Relaxed structures: TiAl3

Films of TiAl3 with (100) faces were cut to different thicknesses. Each has the bulk's composition, and bare surfaces. The in-plane lattice was held at the bulk's, and all atoms relaxed.

The (100) surface of TiAl3 (I4/mmm), 3.8 Å film, relaxed in PBEsol (Quantum ESPRESSO):
8
Lattice="8.551 0 0 0 3.8124 0 0 0 14.9085" pbc="T T F"
Ti 4.275 1.906 6.425
Al 2.15 0 6.5
Al 6.401 0 6.5
Al 0 1.906 6.613
Al 4.275 0 8.296
Al 2.125 1.906 8.408
Al 6.426 1.906 8.408
Ti 0 0 8.483

The (100) surface of TiAl3 (I4/mmm), 5.7 Å film, relaxed in PBEsol (Quantum ESPRESSO):
12
Lattice="8.551 0 0 0 3.8124 0 0 0 16.8169" pbc="T T F"
Al 2.181 0 6.474
Al 6.37 0 6.474
Ti 4.275 1.906 6.491
Al 0 1.906 6.559
Ti 0 0 8.408
Al 4.275 0 8.408
Al 2.151 1.906 8.408
Al 6.4 1.906 8.408
Al 2.181 0 10.343
Al 6.37 0 10.343
Al 0 1.906 10.258
Ti 4.275 1.906 10.326

The (100) surface of TiAl3 (I4/mmm), 7.6 Å film, relaxed in PBEsol (Quantum ESPRESSO):
16
Lattice="8.551 0 0 0 3.8124 0 0 0 18.7254" pbc="T T F"
Al 2.176 0 6.456
Al 6.375 0 6.456
Al 0 1.906 6.534
Ti 4.275 1.906 6.506
Ti 0 0 8.426
Al 4.275 0 8.392
Al 2.131 1.906 8.38
Al 6.42 1.906 8.38
Al 2.144 0 10.345
Al 6.407 0 10.345
Al 0 1.906 10.333
Ti 4.275 1.906 10.299
Ti 0 0 12.219
Al 4.275 0 12.191
Al 2.099 1.906 12.269
Al 6.452 1.906 12.269
